Relaxed structures: Mg2TiGeO6

Hydrostatic pressure was applied to Mg2TiGeO6. The atoms and the lattice relaxed at each pressure.

Mg2TiGeO6 (R3), at 5 GPa, relaxed in r2SCAN (VASP):
{"group": "R3", "cell": {"a": 4.973, "c": 13.6}, "sites": [["Ge", "3a", 0, 0, 0.8507], ["Mg", "3a", 0, 0, 0.3543], ["Mg", "3a", 0, 0, 0.6418], ["O", "9b", 0.0118, 0.7075, 0.7553], ["O", "9b", 0.0403, 0.3456, 0.9137], ["Ti", "3a", 0, 0, 0.1462]]}

Mg2TiGeO6 (R3), at 5 GPa, relaxed in PBEsol (VASP):
{"group": "R3", "cell": {"a": 4.979, "c": 13.598}, "sites": [["Ge", "3a", 0, 0, 0.1487], ["Mg", "3a", 0, 0, 0.3587], ["Mg", "3a", 0, 0, 0.6452], ["O", "9b", 0.0138, 0.3751, 0.4196], ["O", "9b", 0.0417, 0.6803, 0.9114], ["Ti", "3a", 0, 0, 0.8543]]}

Mg2TiGeO6 (R3), at 10 GPa, relaxed in r2SCAN (VASP):
{"group": "R3", "cell": {"a": 4.941, "c": 13.462}, "sites": [["Ge", "3a", 0, 0, 0.851], ["Mg", "3a", 0, 0, 0.3542], ["Mg", "3a", 0, 0, 0.6418], ["O", "9b", 0.0102, 0.7067, 0.755], ["O", "9b", 0.0398, 0.3459, 0.9141], ["Ti", "3a", 0, 0, 0.1458]]}

Mg2TiGeO6 (R3), at 10 GPa, relaxed in PBEsol (VASP):
{"group": "R3", "cell": {"a": 4.946, "c": 13.449}, "sites": [["Ge", "3a", 0, 0, 0.8516], ["Mg", "3a", 0, 0, 0.3547], ["Mg", "3a", 0, 0, 0.6413], ["O", "9b", 0.012, 0.7075, 0.7549], ["O", "9b", 0.0414, 0.3475, 0.9141], ["Ti", "3a", 0, 0, 0.1453]]}

Mg2TiGeO6 (R3), at 15 GPa, relaxed in r2SCAN (VASP):
{"group": "R3", "cell": {"a": 4.912, "c": 13.336}, "sites": [["Ge", "3a", 0, 0, 0.8512], ["Mg", "3a", 0, 0, 0.354], ["Mg", "3a", 0, 0, 0.6418], ["O", "9b", 0.0089, 0.7059, 0.7547], ["O", "9b", 0.0395, 0.3462, 0.9145], ["Ti", "3a", 0, 0, 0.1453]]}

Mg2TiGeO6 (R3), at 15 GPa, relaxed in PBEsol (VASP):
{"group": "R3", "cell": {"a": 4.917, "c": 13.314}, "sites": [["Ge", "3a", 0, 0, 0.8518], ["Mg", "3a", 0, 0, 0.3546], ["Mg", "3a", 0, 0, 0.6412], ["O", "9b", 0.0105, 0.7068, 0.7546], ["O", "9b", 0.041, 0.3478, 0.9145], ["Ti", "3a", 0, 0, 0.1448]]}

Mg2TiGeO6 (R3), at 20 GPa, relaxed in r2SCAN (VASP):
{"group": "R3", "cell": {"a": 4.886, "c": 13.218}, "sites": [["Ge", "3a", 0, 0, 0.1486], ["Mg", "3a", 0, 0, 0.3582], ["Mg", "3a", 0, 0, 0.6461], ["O", "9b", 0.0132, 0.3726, 0.4185], ["O", "9b", 0.0386, 0.6742, 0.9122], ["Ti", "3a", 0, 0, 0.8551]]}

Mg2TiGeO6 (R3), at 20 GPa, relaxed in PBEsol (VASP):
{"group": "R3", "cell": {"a": 4.89, "c": 13.189}, "sites": [["Ge", "3a", 0, 0, 0.8521], ["Mg", "3a", 0, 0, 0.3546], ["Mg", "3a", 0, 0, 0.6411], ["O", "9b", 0.0092, 0.7062, 0.7544], ["O", "9b", 0.0408, 0.348, 0.9149], ["Ti", "3a", 0, 0, 0.1444]]}
